Relaxed structures: Ni2In

In Ni2In, every Ni atom was replaced by Cu or Au. Each began in the structure of Ni2In, and the atoms and the lattice relaxed within its symmetry.

Cu2In (P63/mmc), held on the lattice of Ni2In, relaxed in PBEsol (GPAW):
{"group": "P6_3/mmc", "cell": {"a": 4.245, "c": 5.159}, "sites": [["Cu", "2a", 0, 0, 0], ["Cu", "2c", "1/3", "2/3", 0.25], ["In", "2d", "1/3", "2/3", 0.75]]}
